Computed properties of Nb6MoRu (I4/mmm)

The starting structure is a calculated one from the Alexandria database (agm005749321).

How was it computed?
We optimised the atoms and lattice with plane-wave r2SCAN in our DFT code, keeping the symmetry. We then ran the hybrid HSE06 (our DFT code) on the result. For comparison we relaxed it with PBEsol (our DFT code) and the machine-learned potential SevenNet-0.

Computing times, on virtual CPUs of a shared AMD EPYC server
Method | k-points | One run
r2SCAN (our DFT code) | 8×8×8 | 61 s on 1 CPU
r2SCAN (VASP) | 8×8×8 | not given
PBEsol (our DFT code) | 8×8×8 | 43 s on 1 CPU
r2SCAN (our DFT code, second run) | 8×8×8 | 37 s on 1 CPU
HSE06 (our DFT code) | 8×8×8 | 51 s on 12 CPUs
SevenNet-0 | n/a | under 1 s on 1 CPU
One run is the wall time to compute the 8-atom cell from scratch, at fixed geometry with those k-points, plus any analysis of its bands, orbitals and charges, which differs between methods.

HSE06 tends to make a metal's bands too wide and its moments too large, so a GGA is often nearer to measurement. The density of states is a broadened average over interpolated bands, and can be 20% or more from the value at the Fermi level itself.

Where are the atoms?
Tetragonal, I4/mmm (No. 139), with a = 4.569 Å, c = 13.066 Å
Nb 4e (0, 0, 0.2482), 8g (0, 1/2, 0.1212)
Mo 2a (0, 0, 0)
Ru 2b (0, 0, 1/2)

What is known of its stability?
At 0 K, PBEsol finds no imaginary vibration at the zone centre.

What does the calculation predict?
Property | r2SCAN | HSE06 | PBEsol | SevenNet-0
Formation energy (eV/atom) | −0.174 | n/a | −0.152 | −0.158
Volume per atom (Å³) | 17.05 | n/a | 16.63 | 17.43
Bulk modulus (GPa) | n/a | n/a | 215 | 214
Density of states at E_F (states/eV per atom) | 0.62 | 0.55 | 0.63 | n/a
Shear modulus (GPa) | n/a | n/a | 84 | 17
Debye temperature from elasticity (K) | n/a | n/a | 391 | 178
Highest phonon at Γ (cm⁻¹) | n/a | n/a | 252 | 190

It has no band gap in r2SCAN, and the states at the Fermi level are mainly Nb d. It has none in HSE06 either.